Relaxed structures: Ga6As5Sb

In Ga6As5Sb, one Ga atom in 18 (site 2 of 6) was replaced by Si, Cd or In. All runs used one cell of 36 atoms, in which the atoms and the lattice relaxed.

Si substituting for Ga (site 2 of 6) in Ga6As5Sb (P3m1), 1 in 18, relaxed in r2SCAN (VASP):
{"group": "P31m", "cell": {"a": 7.078, "c": 19.788}, "sites": [["As", "1a", 0, 0, 0.2919], ["As", "1a", 0, 0, 0.7852], ["As", "2b", "1/3", "2/3", 0.2967], ["As", "2b", "1/3", "2/3", 0.7849], ["As", "3c", 0, 0.3316, 0.4582], ["As", "3c", 0, 0.6662, 0.6215], ["As", "3c", 0, 0.6705, 0.1335], ["Ga", "1a", 0, 0, 0.6605], ["Ga", "2b", "1/3", "2/3", 0.1741], ["Ga", "2b", "1/3", "2/3", 0.6605], ["Ga", "3c", 0, 0.3339, 0.8238], ["Ga", "3c", 0, 0.3342, 0.3345], ["Ga", "3c", 0, 0.666, 0.4975], ["Ga", "3c", 0, 0.6695, 0.009], ["Sb", "3c", 0, 0.3353, 0.9585], ["Si", "1a", 0, 0, 0.1705]]}

Si substituting for Ga (site 2 of 6) in Ga6As5Sb (P3m1), 1 in 18, relaxed in PBEsol (GPAW):
{"group": "P31m", "cell": {"a": 7.099, "c": 19.819}, "sites": [["As", "1a", 0, 0, 0.2921], ["As", "1a", 0, 0, 0.7859], ["As", "2b", "1/3", "2/3", 0.2967], ["As", "2b", "1/3", "2/3", 0.7854], ["As", "3c", 0, 0.3315, 0.4586], ["As", "3c", 0, 0.6663, 0.6218], ["As", "3c", 0, 0.6726, 0.1331], ["Ga", "1a", 0, 0, 0.6607], ["Ga", "2b", "1/3", "2/3", 0.1738], ["Ga", "2b", "1/3", "2/3", 0.6606], ["Ga", "3c", 0, 0.334, 0.824], ["Ga", "3c", 0, 0.3341, 0.3346], ["Ga", "3c", 0, 0.6657, 0.4975], ["Ga", "3c", 0, 0.6704, 0.0081], ["Sb", "3c", 0, 0.336, 0.9582], ["Si", "1a", 0, 0, 0.1709]]}

Si substituting for Ga (site 2 of 6) in Ga6As5Sb (P3m1), 1 in 18, relaxed in LDA (CP2K):
{"group": "P31m", "cell": {"a": 7.018, "c": 19.608}, "sites": [["As", "1a", 0, 0, 0.2922], ["As", "1a", 0, 0, 0.7855], ["As", "2b", "1/3", "2/3", 0.2968], ["As", "2b", "1/3", "2/3", 0.7851], ["As", "3c", 0, 0.3315, 0.4585], ["As", "3c", 0, 0.6662, 0.6218], ["As", "3c", 0, 0.67, 0.133], ["Ga", "1a", 0, 0, 0.6606], ["Ga", "2b", "1/3", "2/3", 0.1739], ["Ga", "2b", "1/3", "2/3", 0.6606], ["Ga", "3c", 0, 0.3339, 0.3346], ["Ga", "3c", 0, 0.3339, 0.824], ["Ga", "3c", 0, 0.6658, 0.4976], ["Ga", "3c", 0, 0.6697, 0.0084], ["Sb", "3c", 0, 0.3355, 0.9583], ["Si", "1a", 0, 0, 0.1703]]}

Cd substituting for Ga (site 2 of 6) in Ga6As5Sb (P3m1), 1 in 18, relaxed in r2SCAN (VASP):
{"group": "P31m", "cell": {"a": 7.055, "c": 19.986}, "sites": [["As", "1a", 0, 0, 0.3015], ["As", "1a", 0, 0, 0.7838], ["As", "2b", "1/3", "2/3", 0.2948], ["As", "2b", "1/3", "2/3", 0.7846], ["As", "3c", 0, 0.3351, 0.4596], ["As", "3c", 0, 0.6501, 0.1304], ["As", "3c", 0, 0.6669, 0.622], ["Cd", "1a", 0, 0, 0.1711], ["Ga", "1a", 0, 0, 0.6609], ["Ga", "2b", "1/3", "2/3", 0.1702], ["Ga", "2b", "1/3", "2/3", 0.6613], ["Ga", "3c", 0, 0.3323, 0.8241], ["Ga", "3c", 0, 0.3334, 0.3357], ["Ga", "3c", 0, 0.6618, 0.0102], ["Ga", "3c", 0, 0.6675, 0.4985], ["Sb", "3c", 0, 0.3297, 0.9564]]}

Cd substituting for Ga (site 2 of 6) in Ga6As5Sb (P3m1), 1 in 18, relaxed in PBEsol (GPAW):
{"group": "P31m", "cell": {"a": 7.07, "c": 20.012}, "sites": [["As", "1a", 0, 0, 0.3003], ["As", "1a", 0, 0, 0.7844], ["As", "2b", "1/3", "2/3", 0.2946], ["As", "2b", "1/3", "2/3", 0.7851], ["As", "3c", 0, 0.3349, 0.4594], ["As", "3c", 0, 0.6536, 0.1308], ["As", "3c", 0, 0.6669, 0.6221], ["Cd", "1a", 0, 0, 0.171], ["Ga", "1a", 0, 0, 0.6612], ["Ga", "2b", "1/3", "2/3", 0.1699], ["Ga", "2b", "1/3", "2/3", 0.6614], ["Ga", "3c", 0, 0.3324, 0.8247], ["Ga", "3c", 0, 0.3334, 0.3354], ["Ga", "3c", 0, 0.6617, 0.0099], ["Ga", "3c", 0, 0.6675, 0.4984], ["Sb", "3c", 0, 0.3295, 0.9565]]}

Cd substituting for Ga (site 2 of 6) in Ga6As5Sb (P3m1), 1 in 18, relaxed in LDA (CP2K):
{"group": "P31m", "cell": {"a": 6.993, "c": 19.79}, "sites": [["As", "1a", 0, 0, 0.301], ["As", "1a", 0, 0, 0.7842], ["As", "2b", "1/3", "2/3", 0.2946], ["As", "2b", "1/3", "2/3", 0.7849], ["As", "3c", 0, 0.335, 0.4595], ["As", "3c", 0, 0.652, 0.1306], ["As", "3c", 0, 0.6669, 0.622], ["Cd", "1a", 0, 0, 0.171], ["Ga", "1a", 0, 0, 0.6611], ["Ga", "2b", "1/3", "2/3", 0.1699], ["Ga", "2b", "1/3", "2/3", 0.6613], ["Ga", "3c", 0, 0.3323, 0.8245], ["Ga", "3c", 0, 0.3337, 0.3356], ["Ga", "3c", 0, 0.6619, 0.0098], ["Ga", "3c", 0, 0.6675, 0.4985], ["Sb", "3c", 0, 0.3297, 0.9566]]}

In substituting for Ga (site 2 of 6) in Ga6As5Sb (P3m1), 1 in 18, relaxed in r2SCAN (VASP):
{"group": "P31m", "cell": {"a": 7.068, "c": 20.011}, "sites": [["As", "1a", 0, 0, 0.3019], ["As", "1a", 0, 0, 0.7841], ["As", "2b", "1/3", "2/3", 0.2952], ["As", "2b", "1/3", "2/3", 0.7847], ["As", "3c", 0, 0.3347, 0.4597], ["As", "3c", 0, 0.6494, 0.1291], ["As", "3c", 0, 0.6669, 0.6221], ["Ga", "1a", 0, 0, 0.6615], ["Ga", "2b", "1/3", "2/3", 0.1717], ["Ga", "2b", "1/3", "2/3", 0.6617], ["Ga", "3c", 0, 0.3325, 0.824], ["Ga", "3c", 0, 0.3357, 0.3369], ["Ga", "3c", 0, 0.6634, 0.0074], ["Ga", "3c", 0, 0.6672, 0.4993], ["In", "1a", 0, 0, 0.1716], ["Sb", "3c", 0, 0.3311, 0.9563]]}

In substituting for Ga (site 2 of 6) in Ga6As5Sb (P3m1), 1 in 18, relaxed in PBEsol (GPAW):
{"group": "P31m", "cell": {"a": 7.084, "c": 20.084}, "sites": [["As", "1a", 0, 0, 0.3014], ["As", "1a", 0, 0, 0.7842], ["As", "2b", "1/3", "2/3", 0.2954], ["As", "2b", "1/3", "2/3", 0.7848], ["As", "3c", 0, 0.3346, 0.4597], ["As", "3c", 0, 0.6513, 0.1293], ["As", "3c", 0, 0.6669, 0.6221], ["Ga", "1a", 0, 0, 0.6614], ["Ga", "2b", "1/3", "2/3", 0.1721], ["Ga", "2b", "1/3", "2/3", 0.6616], ["Ga", "3c", 0, 0.3326, 0.8239], ["Ga", "3c", 0, 0.3357, 0.3369], ["Ga", "3c", 0, 0.6635, 0.0074], ["Ga", "3c", 0, 0.6672, 0.4992], ["In", "1a", 0, 0, 0.1719], ["Sb", "3c", 0, 0.331, 0.9559]]}

In substituting for Ga (site 2 of 6) in Ga6As5Sb (P3m1), 1 in 18, relaxed in LDA (CP2K):
{"group": "P31m", "cell": {"a": 7.007, "c": 19.858}, "sites": [["As", "1a", 0, 0, 0.302], ["As", "1a", 0, 0, 0.784], ["As", "2b", "1/3", "2/3", 0.2954], ["As", "2b", "1/3", "2/3", 0.7846], ["As", "3c", 0, 0.3347, 0.4598], ["As", "3c", 0, 0.6496, 0.1292], ["As", "3c", 0, 0.6669, 0.6221], ["Ga", "1a", 0, 0, 0.6613], ["Ga", "2b", "1/3", "2/3", 0.1722], ["Ga", "2b", "1/3", "2/3", 0.6615], ["Ga", "3c", 0, 0.3325, 0.8237], ["Ga", "3c", 0, 0.3359, 0.337], ["Ga", "3c", 0, 0.6633, 0.0075], ["Ga", "3c", 0, 0.6673, 0.4992], ["In", "1a", 0, 0, 0.1719], ["Sb", "3c", 0, 0.3309, 0.956]]}
